Relaxed structures: In2Ga6N7Sb

In In2Ga6N7Sb, one N atom in 14 (site 5 of 7) was replaced by C or O. All runs used one cell of 32 atoms, in which the atoms and the lattice relaxed.

In2Ga6N7Sb (Pm), relaxed in PBEsol:
{"group": "Pm", "cell": {"a": 5.31, "b": 3.197, "c": 13.491, "beta": 95.64}, "sites": [["Ga", "1a", 0.0682, 0, 0.3354], ["Ga", "1a", 0.5123, 0, 0.0571], ["Ga", "1a", 0.9769, 0, 0.9213], ["Ga", "1b", 0.025, 0.5, 0.124], ["Ga", "1b", 0.462, 0.5, 0.8531], ["Ga", "1b", 0.9232, 0.5, 0.7184], ["In", "1a", 0.4085, 0, 0.6278], ["In", "1b", 0.5833, 0.5, 0.2791], ["N", "1a", 0.0123, 0, 0.6452], ["N", "1a", 0.1402, 0, 0.0588], ["N", "1a", 0.6051, 0, 0.9209], ["N", "1b", 0.0897, 0.5, 0.8537], ["N", "1b", 0.1612, 0.5, 0.267], ["N", "1b", 0.5618, 0.5, 0.7201], ["N", "1b", 0.6566, 0.5, 0.1215], ["Sb", "1a", 0.814, 0, 0.4968]]}

In2Ga6N7Sb (Pm), relaxed in r2SCAN:
{"group": "Pm", "cell": {"a": 5.31, "b": 3.202, "c": 13.626, "beta": 94.63}, "sites": [["Ga", "1a", 0.0387, 0, 0.3281], ["Ga", "1a", 0.5085, 0, 0.056], ["Ga", "1a", 0.9788, 0, 0.9214], ["Ga", "1b", 0.0176, 0.5, 0.1217], ["Ga", "1b", 0.4674, 0.5, 0.8543], ["Ga", "1b", 0.9333, 0.5, 0.7209], ["In", "1a", 0.4243, 0, 0.6314], ["In", "1b", 0.5676, 0.5, 0.2763], ["N", "1a", 0.0256, 0, 0.6481], ["N", "1a", 0.1356, 0, 0.0574], ["N", "1a", 0.6068, 0, 0.9213], ["N", "1b", 0.0944, 0.5, 0.8545], ["N", "1b", 0.1472, 0.5, 0.2634], ["N", "1b", 0.5725, 0.5, 0.723], ["N", "1b", 0.6491, 0.5, 0.1197], ["Sb", "1a", 0.8325, 0, 0.5024]]}

In2Ga6N7Sb (Pm), relaxed in HSE06:
{"group": "Pm", "cell": {"a": 5.308, "b": 3.199, "c": 13.591, "beta": 94.97}, "sites": [["Ga", "1a", 0.052, 0, 0.3311], ["Ga", "1a", 0.5095, 0, 0.0563], ["Ga", "1a", 0.9782, 0, 0.9212], ["Ga", "1b", 0.0196, 0.5, 0.1225], ["Ga", "1b", 0.4658, 0.5, 0.854], ["Ga", "1b", 0.9296, 0.5, 0.7197], ["In", "1a", 0.4192, 0, 0.631], ["In", "1b", 0.572, 0.5, 0.2766], ["N", "1a", 0.0212, 0, 0.6464], ["N", "1a", 0.1364, 0, 0.0577], ["N", "1a", 0.606, 0, 0.9213], ["N", "1b", 0.0923, 0.5, 0.8539], ["N", "1b", 0.152, 0.5, 0.2646], ["N", "1b", 0.5684, 0.5, 0.7221], ["N", "1b", 0.6509, 0.5, 0.1205], ["Sb", "1a", 0.8268, 0, 0.5012]]}

C substituting for N (site 5 of 7) in In2Ga6N7Sb (Pm), 1 in 14, relaxed in PBEsol:
32
Lattice="-5.3199 -3.2266 -0.1636 5.3199 -3.2266 0.1636 0.3865 -3.2266 13.5285" pbc="T T T"
N -2.039 -3.223 0.98
Ga -0.066 -6.463 1.075
Ga -0.066 -3.217 1.075
N 3.281 -3.23 1.143
Ga -2.712 -4.84 1.862
N 0.572 -4.84 1.984
Ga 2.567 -4.84 2.046
N 0.635 -1.613 1.993
N -2.061 -4.84 3.683
Ga -0.145 -4.84 3.805
Ga -0.171 -1.613 3.79
C 3.235 -4.84 3.863
In -2.843 -3.22 4.796
N 0.371 -6.462 4.85
N 0.371 -3.218 4.85
In 2.477 -3.233 4.959
Sb -0.701 -6.466 6.702
Sb -0.701 -3.214 6.702
Ga 0.287 -6.453 9.161
Ga 0.287 -3.227 9.161
In -2.113 -4.84 9.689
In 3.21 -4.84 9.85
N 0.992 -8.066 9.976
N 0.993 -4.84 9.973
N -1.573 -8.066 11.829
N -1.571 -4.84 11.833
Ga 0.385 -8.066 11.896
Ga 0.386 -4.84 11.893
N -4.257 -6.454 12.601
Ga -2.273 -6.454 12.672
N 1.063 -6.452 12.764
Ga 3.047 -6.453 12.835

C substituting for N (site 5 of 7) in In2Ga6N7Sb (Pm), 1 in 14, relaxed in r2SCAN:
32
Lattice="-5.3177 -3.2327 -0.1331 5.3177 -3.2327 0.1331 0.306 -3.2327 13.6236" pbc="T T T"
N -2.042 -3.231 0.995
Ga -0.068 -6.475 1.082
Ga -0.068 -3.223 1.082
N 3.276 -3.234 1.128
Ga -2.705 -4.849 1.886
N 0.572 -4.849 1.989
Ga 2.571 -4.849 2.035
N 0.637 -1.616 1.999
N -2.048 -4.849 3.702
Ga -0.133 -4.849 3.815
C 3.243 -4.849 3.843
Ga -0.162 -1.616 3.8
In -2.813 -3.224 4.824
N 0.39 -6.473 4.866
N 0.39 -3.225 4.866
In 2.505 -3.241 4.957
Sb -0.671 -6.476 6.717
Sb -0.671 -3.222 6.717
Ga 0.157 -6.465 9.254
Ga 0.157 -3.233 9.254
In -2.225 -4.849 9.804
In 3.096 -4.849 9.934
N 0.874 -8.082 10.064
N 0.877 -4.849 10.062
N -1.671 -8.082 11.94
N -1.671 -4.849 11.946
Ga 0.287 -8.082 11.995
Ga 0.288 -4.849 11.992
N -4.351 -6.466 12.726
Ga -2.364 -6.466 12.789
N 0.967 -6.464 12.859
Ga 2.954 -6.464 12.922

C substituting for N (site 5 of 7) in In2Ga6N7Sb (Pm), 1 in 14, relaxed in HSE06:
32
Lattice="-5.3117 -3.2342 -0.1329 5.3117 -3.2342 0.1329 0.3057 -3.2342 13.5967" pbc="T T T"
N -2.04 -3.234 0.995
Ga -0.066 -6.477 1.082
Ga -0.066 -3.225 1.082
N 3.272 -3.235 1.128
Ga -2.7 -4.851 1.884
N 0.569 -4.851 1.993
Ga 2.57 -4.851 2.032
N 0.635 -1.617 2
N -2.05 -4.851 3.707
Ga -0.133 -4.851 3.82
C 3.236 -4.851 3.846
Ga -0.162 -1.617 3.802
In -2.814 -3.225 4.804
N 0.39 -6.477 4.875
N 0.39 -3.226 4.875
In 2.497 -3.243 4.937
Sb -0.682 -6.488 6.702
Sb -0.682 -3.214 6.702
Ga 0.162 -6.467 9.228
Ga 0.162 -3.235 9.228
In -2.221 -4.851 9.783
In 3.095 -4.851 9.911
N 0.88 -8.086 10.031
N 0.883 -4.851 10.029
N -1.67 -8.086 11.91
N -1.669 -4.851 11.918
Ga 0.289 -8.086 11.964
Ga 0.29 -4.851 11.962
N -4.347 -6.469 12.697
Ga -2.359 -6.47 12.761
N 0.965 -6.468 12.83
Ga 2.953 -6.467 12.894

O substituting for N (site 5 of 7) in In2Ga6N7Sb (Pm), 1 in 14, relaxed in PBEsol:
32
Lattice="-5.2965 -3.1829 -0.3176 5.2965 -3.1829 0.3176 0.7785 -3.1829 13.5413" pbc="T T T"
N -2.042 -3.2 0.945
Ga -0.071 -6.363 1.042
Ga -0.071 -3.186 1.042
N 3.255 -3.166 1.263
Ga -2.768 -4.774 1.855
N 0.553 -4.774 2.016
Ga 2.517 -4.774 2.037
N 0.56 -1.591 1.985
N -2.222 -4.774 3.71
Ga -0.291 -4.774 3.796
O 3.198 -4.774 3.81
Ga -0.163 -1.591 3.77
N 0.253 -6.369 4.767
N 0.253 -3.18 4.767
In 2.376 -6.296 5.266
In 2.376 -3.253 5.266
Sb -0.594 -6.384 6.803
Sb -0.594 -3.164 6.803
Ga 0.933 -6.37 9.027
Ga 0.933 -3.179 9.027
In -1.571 -4.774 9.643
In 3.722 -4.774 9.945
N 1.511 -7.957 9.989
N 1.506 -4.774 9.982
N -1.088 -7.957 11.784
N -1.092 -4.774 11.807
Ga 0.864 -7.957 11.856
Ga 0.858 -4.774 11.859
N -3.795 -6.365 12.474
Ga -1.824 -6.376 12.607
N 1.502 -6.366 12.791
Ga 3.473 -6.355 12.924

O substituting for N (site 5 of 7) in In2Ga6N7Sb (Pm), 1 in 14, relaxed in r2SCAN:
32
Lattice="-5.3015 -3.1876 -0.2836 5.3015 -3.1876 0.2836 0.6868 -3.1876 13.6368" pbc="T T T"
N -2.045 -3.205 0.964
Ga -0.071 -6.373 1.051
Ga -0.071 -3.19 1.051
N 3.257 -3.17 1.248
Ga -2.763 -4.781 1.88
N 0.558 -4.781 2.024
Ga 2.525 -4.781 2.02
N 0.567 -1.594 1.988
N -2.215 -4.781 3.74
Ga -0.283 -4.781 3.808
O 3.226 -4.781 3.777
Ga -0.148 -1.594 3.772
N 0.266 -6.382 4.773
N 0.266 -3.181 4.773
In 2.399 -6.287 5.248
In 2.399 -3.276 5.248
Sb -0.572 -6.405 6.809
Sb -0.572 -3.158 6.809
Ga 0.775 -6.381 9.155
Ga 0.775 -3.181 9.155
In -1.695 -4.781 9.747
In 3.604 -4.781 10.007
N 1.389 -7.969 10.092
N 1.384 -4.781 10.079
N -1.201 -7.969 11.893
N -1.204 -4.781 11.922
Ga 0.752 -7.969 11.964
Ga 0.748 -4.781 11.965
N -3.904 -6.375 12.607
Ga -1.928 -6.387 12.722
N 1.398 -6.375 12.891
Ga 3.374 -6.364 13.006

O substituting for N (site 5 of 7) in In2Ga6N7Sb (Pm), 1 in 14, relaxed in HSE06:
32
Lattice="-5.2994 -3.1865 -0.287 5.2994 -3.1865 0.287 0.6962 -3.1865 13.6158" pbc="T T T"
N -2.046 -3.205 0.962
Ga -0.071 -6.371 1.05
Ga -0.071 -3.189 1.05
N 3.254 -3.168 1.249
Ga -2.763 -4.78 1.879
N 0.553 -4.78 2.026
Ga 2.523 -4.78 2.019
N 0.565 -1.593 1.991
N -2.22 -4.78 3.746
Ga -0.287 -4.78 3.813
O 3.221 -4.78 3.774
Ga -0.153 -1.593 3.774
N 0.264 -6.381 4.779
N 0.264 -3.178 4.779
In 2.392 -6.282 5.241
In 2.392 -3.277 5.241
Sb -0.569 -6.406 6.799
Sb -0.569 -3.154 6.799
Ga 0.799 -6.38 9.129
Ga 0.799 -3.179 9.129
In -1.682 -4.78 9.731
In 3.614 -4.78 9.995
N 1.408 -7.966 10.067
N 1.401 -4.78 10.051
N -1.19 -7.966 11.868
Ga 0.764 -7.966 11.939
N -1.193 -4.78 11.897
Ga 0.759 -4.78 11.939
N -3.893 -6.373 12.581
Ga -1.916 -6.385 12.699
N 1.406 -6.373 12.868
Ga 3.384 -6.361 12.986
